Relaxed structures: ZrTi2MoN4

Shear strain was applied to ZrTi2MoN4 between [0001] and [1-100]. The strain is the decrease of the right angle between them, in hundredths of a radian. Only the atoms relaxed in the strained cells.

ZrTi2MoN4 (R3m), unstable to distortion according to a learned potential, relaxed in PBE (VASP):
{"group": "R3m", "cell": {"a": 3.081, "c": 30.225}, "sites": [["Mo", "3a", 0, 0, 0.2472], ["N", "3a", 0, 0, 0.1266], ["N", "3a", 0, 0, 0.3797], ["N", "3a", 0, 0, 0.6223], ["N", "3a", 0, 0, 0.871], ["Ti", "3a", 0, 0, 0.4996], ["Ti", "3a", 0, 0, 0.7525], ["Zr", "3a", 0, 0, 0.0012]]}

ZrTi2MoN4 (R3m), +1.12% shear strain between [0001] and [1-100], relaxed in PBE (VASP):
{"group": "Cm", "cell": {"a": 5.337, "b": 3.081, "c": 10.212, "beta": 99.39}, "sites": [["Mo", "2a", 0.2475, 0, 0.7416], ["N", "2a", 0.1226, 0.5, 0.8669], ["N", "2a", 0.1264, 0, 0.3797], ["N", "2a", 0.3712, 0.5, 0.6131], ["N", "2a", 0.3793, 0, 0.139], ["Ti", "2a", 0.2521, 0.5, 0.2574], ["Ti", "2a", 0.4995, 0, 0.4988], ["Zr", "2a", 0.0015, 0, 0.0036]]}

ZrTi2MoN4 (R3m), +2.25% shear strain between [0001] and [1-100], relaxed in PBE (VASP):
{"group": "Cm", "cell": {"a": 5.337, "b": 3.081, "c": 10.192, "beta": 98.76}, "sites": [["Mo", "2a", 0.2477, 0, 0.7416], ["N", "2a", 0.1228, 0.5, 0.8669], ["N", "2a", 0.1263, 0, 0.3797], ["N", "2a", 0.3714, 0.5, 0.6131], ["N", "2a", 0.3789, 0, 0.139], ["Ti", "2a", 0.2517, 0.5, 0.2574], ["Ti", "2a", 0.4994, 0, 0.4988], ["Zr", "2a", 0.0018, 0, 0.0036]]}

ZrTi2MoN4 (R3m), +3.38% shear strain between [0001] and [1-100], relaxed in PBE (VASP):
{"group": "Cm", "cell": {"a": 5.337, "b": 3.081, "c": 10.173, "beta": 98.13}, "sites": [["Mo", "2a", 0.2479, 0, 0.7415], ["N", "2a", 0.123, 0.5, 0.8669], ["N", "2a", 0.1262, 0, 0.3797], ["N", "2a", 0.3716, 0.5, 0.6131], ["N", "2a", 0.3785, 0, 0.139], ["Ti", "2a", 0.2513, 0.5, 0.2574], ["Ti", "2a", 0.4994, 0, 0.4988], ["Zr", "2a", 0.0021, 0, 0.0036]]}
